Relaxed structures: BaLaAgS3

One point defect at a time was put into BaLaAgS3: S vacancy (6-fold site); S-on-Ag antisite; La vacancy. The perfect cell has 24 atoms. Its lattice was held, and the atoms relaxed.

BaLaAgS3 (P21/m), relaxed in r2SCAN:
{"group": "P2_1/m", "cell": {"a": 7.407, "b": 4.31, "c": 9.659, "beta": 96.64}, "sites": [["Ag", "2e", 0.0693, 0.75, 0.1029], ["Ba", "2e", 0.3144, 0.75, 0.8245], ["La", "2e", 0.2433, 0.25, 0.4013], ["S", "2e", 0.0296, 0.25, 0.6532], ["S", "2e", 0.2547, 0.25, 0.0691], ["S", "2e", 0.4918, 0.75, 0.3525]]}

BaLaAgS3 (P21/m), relaxed in PBEsol:
{"group": "P2_1/m", "cell": {"a": 7.303, "b": 4.245, "c": 9.474, "beta": 96.93}, "sites": [["Ag", "2e", 0.0679, 0.75, 0.1044], ["Ba", "2e", 0.3127, 0.75, 0.8242], ["La", "2e", 0.2429, 0.25, 0.3998], ["S", "2e", 0.0322, 0.25, 0.6528], ["S", "2e", 0.2537, 0.25, 0.0711], ["S", "2e", 0.4919, 0.75, 0.351]]}

BaLaAgS3 (P21/m), relaxed in r2SCAN+D3(BJ):
{"group": "P2_1/m", "cell": {"a": 7.365, "b": 4.286, "c": 9.594, "beta": 96.76}, "sites": [["Ag", "2e", 0.069, 0.75, 0.1029], ["Ba", "2e", 0.3145, 0.75, 0.8246], ["La", "2e", 0.243, 0.25, 0.4012], ["S", "2e", 0.031, 0.25, 0.6532], ["S", "2e", 0.2556, 0.25, 0.0693], ["S", "2e", 0.4915, 0.75, 0.3517]]}

A neutral S vacancy (6-fold site) in BaLaAgS3 (P21/m), 24-atom cell, relaxed in r2SCAN:
23
Lattice="-7.3895 4.3099 -0.5077 7.3895 4.3099 0.5077 1.7721 4.3099 -9.4951" pbc="T T T"
S 3.517 5.397 -8.748
S 3.517 9.687 -8.748
Ag 2.162 11.852 -8.499
Ba -0.829 5.381 -8.083
Ba -0.829 9.704 -8.083
Ag 1.829 7.542 -7.665
S -2.459 7.542 -6.412
S 0.981 3.232 -6.257
S 4.812 7.542 -5.929
La 2.926 5.345 -5.614
La 2.926 9.74 -5.614
La -1.093 3.232 -3.959
La -1.202 7.542 -3.796
S -3.066 5.382 -3.599
S 0.805 5.461 -3.42
S 0.805 9.624 -3.42
S 4.323 5.392 -3.091
Ba 2.496 3.232 -1.456
Ba 2.653 7.542 -1.527
Ag -0.256 1.067 -1.038
Ag -0.256 5.398 -1.038
S -1.645 3.232 -0.883
S -1.768 7.542 -0.848

A neutral S vacancy (6-fold site) in BaLaAgS3 (P21/m), 24-atom cell, relaxed in PBEsol:
23
Lattice="-7.2866 4.2452 -0.4842 7.2866 4.2452 0.4842 1.7647 4.2452 -9.308" pbc="T T T"
S 3.459 5.325 -8.558
S 3.459 9.533 -8.558
Ag 2.125 11.674 -8.318
Ba -0.794 5.298 -7.909
Ba -0.794 9.56 -7.909
Ag 1.828 7.429 -7.578
S -2.426 7.429 -6.295
S 0.951 3.184 -6.123
S 4.753 7.429 -5.832
La 2.89 5.266 -5.512
La 2.89 9.592 -5.512
La -1.067 3.184 -3.863
La -1.162 7.429 -3.73
S -3.01 5.301 -3.504
S 0.826 5.375 -3.344
S 0.826 9.483 -3.344
S 4.277 5.312 -3.019
Ba 2.609 7.429 -1.495
Ba 2.468 3.184 -1.438
Ag -0.251 1.045 -1.039
Ag -0.251 5.322 -1.039
S -1.611 3.184 -0.85
S -1.733 7.429 -0.835

A neutral S vacancy (6-fold site) in BaLaAgS3 (P21/m), 24-atom cell, relaxed in r2SCAN+D3(BJ):
23
Lattice="-7.3479 4.2857 -0.4977 7.3479 4.2857 0.4977 1.7704 4.2857 -9.4295" pbc="T T T"
S 3.504 5.374 -8.682
S 3.504 9.626 -8.682
Ag 2.147 11.786 -8.445
Ba -0.819 5.349 -8.022
Ba -0.819 9.651 -8.022
Ag 1.81 7.5 -7.624
S -2.444 7.5 -6.375
S 0.966 3.214 -6.212
S 4.789 7.5 -5.897
La 2.908 5.319 -5.577
La 2.908 9.681 -5.577
La -1.079 3.214 -3.929
La -1.18 7.5 -3.784
S -3.04 5.352 -3.564
S 0.818 5.43 -3.394
S 0.818 9.569 -3.394
S 4.308 5.362 -3.066
Ba 2.491 3.214 -1.452
Ba 2.642 7.5 -1.512
Ag -0.253 1.06 -1.033
Ag -0.253 5.368 -1.033
S -1.639 3.214 -0.863
S -1.763 7.5 -0.844

A neutral S-on-Ag antisite in BaLaAgS3 (P21/m), 24-atom cell, spin-polarized, relaxed in r2SCAN:
24
Lattice="-7.3895 4.3099 -0.5077 7.3895 4.3099 0.5077 1.7721 4.3099 -9.4951" pbc="T T T"
S 2.145 8.6 -9.047
S 3.631 5.321 -8.681
S 3.621 9.933 -8.497
Ag 2.036 12.031 -8.441
Ba -0.788 9.565 -7.943
Ba -0.738 5.351 -7.849
S -2.587 7.441 -6.367
S 0.973 3.137 -6.157
S 0.958 7.467 -6.061
S 4.794 7.527 -5.902
La 2.888 5.341 -5.582
La 2.855 9.634 -5.444
La -1.084 3.113 -3.961
La -1.038 7.514 -3.938
S -2.958 5.337 -3.478
S 0.804 5.287 -3.209
S 0.848 9.681 -3.203
S 4.367 5.311 -3.125
Ba 2.544 7.502 -1.537
Ba 2.66 3.23 -1.356
Ag -1.07 5.224 -1.437
Ag -0.208 1.216 -0.866
S -2.022 2.969 -0.817
S -1.711 7.542 -0.681

A neutral S-on-Ag antisite in BaLaAgS3 (P21/m), 24-atom cell, spin-polarized, relaxed in PBEsol:
24
Lattice="-7.2866 4.2452 -0.4842 7.2866 4.2452 0.4842 1.7647 4.2452 -9.308" pbc="T T T"
S 2.093 8.443 -8.885
S 3.583 5.257 -8.494
S 3.577 9.787 -8.304
Ag 2.039 11.834 -8.244
Ba -0.752 9.426 -7.783
Ba -0.714 5.27 -7.688
S -2.539 7.334 -6.251
S 0.951 3.093 -6.025
S 0.945 7.364 -5.956
S 4.738 7.412 -5.802
La 2.849 5.263 -5.481
La 2.828 9.493 -5.353
La -1.06 3.062 -3.867
La -1.014 7.41 -3.845
S -2.908 5.263 -3.385
S 0.817 5.214 -3.159
S 0.87 9.538 -3.144
S 4.306 5.23 -3.049
Ba 2.509 7.386 -1.496
Ag -1.05 5.161 -1.437
Ba 2.611 3.19 -1.328
Ag -0.2 1.162 -0.879
S -1.969 2.909 -0.81
S -1.674 7.443 -0.673

A neutral S-on-Ag antisite in BaLaAgS3 (P21/m), 24-atom cell, spin-polarized, relaxed in r2SCAN+D3(BJ):
24
Lattice="-7.3479 4.2857 -0.4977 7.3479 4.2857 0.4977 1.7704 4.2857 -9.4295" pbc="T T T"
S 2.139 8.541 -8.972
S 3.621 5.297 -8.616
S 3.624 9.871 -8.446
Ag 2.039 11.951 -8.385
Ba -0.782 9.514 -7.885
Ba -0.726 5.32 -7.792
S -2.568 7.401 -6.324
S 0.963 3.118 -6.117
S 0.95 7.423 -6.025
S 4.77 7.483 -5.876
La 2.871 5.31 -5.545
La 2.841 9.579 -5.417
La -1.074 3.097 -3.933
La -1.03 7.475 -3.902
S -2.943 5.308 -3.449
S 0.812 5.256 -3.186
S 0.854 9.631 -3.183
S 4.343 5.284 -3.095
Ba 2.527 7.461 -1.531
Ag -1.059 5.196 -1.424
Ba 2.646 3.216 -1.346
Ag -0.202 1.212 -0.859
S -2.016 2.953 -0.803
S -1.702 7.507 -0.682

A neutral La vacancy in BaLaAgS3 (P21/m), 24-atom cell, relaxed in r2SCAN:
23
Lattice="-7.3895 4.3099 -0.5077 7.3895 4.3099 0.5077 1.7721 4.3099 -9.4951" pbc="T T T"
Ag 2.034 11.852 -8.659
S 3.597 5.232 -8.581
S 3.597 9.852 -8.581
Ag 2.763 7.542 -8.073
Ba -0.768 5.37 -7.881
Ba -0.768 9.714 -7.881
S 0.976 3.232 -6.281
S -2.58 7.542 -6.341
S 4.495 7.542 -6.306
S 0.98 7.542 -6.161
La 2.806 5.299 -5.428
La 2.806 9.785 -5.428
La -1.009 7.542 -3.95
S -3 5.433 -3.462
S 0.944 5.518 -3.177
S 0.944 9.567 -3.177
S 4.389 5.341 -2.955
Ag -1.167 5.021 -1.816
Ba 2.395 3.232 -1.549
Ba 2.672 7.542 -1.541
Ag 6.223 5.754 -1.308
S -1.667 7.542 -0.789
S -0.921 3.232 -0.19

A neutral La vacancy in BaLaAgS3 (P21/m), 24-atom cell, relaxed in PBEsol:
23
Lattice="-7.2866 4.2452 -0.4842 7.2866 4.2452 0.4842 1.7647 4.2452 -9.308" pbc="T T T"
S 3.56 5.153 -8.405
S 3.56 9.705 -8.405
Ag 2.019 11.674 -8.427
Ag 2.719 7.429 -7.906
Ba -0.741 5.289 -7.739
Ba -0.741 9.569 -7.739
S -2.532 7.429 -6.245
S 4.467 7.429 -6.173
S 0.934 3.184 -6.133
S 0.965 7.429 -6.047
La 2.784 5.221 -5.344
La 2.784 9.637 -5.344
La -0.991 7.429 -3.877
S -2.962 5.358 -3.384
S 0.946 5.436 -3.117
S 0.946 9.422 -3.117
S 4.324 5.255 -2.9
Ag -1.126 4.979 -1.772
Ba 2.353 3.184 -1.524
Ba 2.642 7.429 -1.498
Ag 6.161 5.634 -1.288
S -1.613 7.429 -0.784
S -0.929 3.184 -0.203

A neutral La vacancy in BaLaAgS3 (P21/m), 24-atom cell, relaxed in r2SCAN+D3(BJ):
23
Lattice="-7.3479 4.2857 -0.4977 7.3479 4.2857 0.4977 1.7704 4.2857 -9.4295" pbc="T T T"
Ag 2.021 11.786 -8.591
S 3.584 5.204 -8.538
S 3.584 9.796 -8.538
Ag 2.757 7.5 -8.014
Ba -0.764 5.339 -7.826
Ba -0.764 9.661 -7.826
S -2.563 7.5 -6.307
S 0.953 3.214 -6.227
S 4.485 7.5 -6.247
S 0.975 7.5 -6.119
La 2.793 5.27 -5.392
La 2.793 9.73 -5.392
La -0.996 7.5 -3.923
S -2.97 5.389 -3.449
S 0.945 5.481 -3.151
S 0.945 9.519 -3.151
S 4.378 5.325 -2.951
Ag -1.154 4.984 -1.8
Ba 2.403 3.214 -1.536
Ba 2.676 7.5 -1.522
Ag 6.194 5.73 -1.302
S -1.676 7.5 -0.787
S -0.931 3.214 -0.174
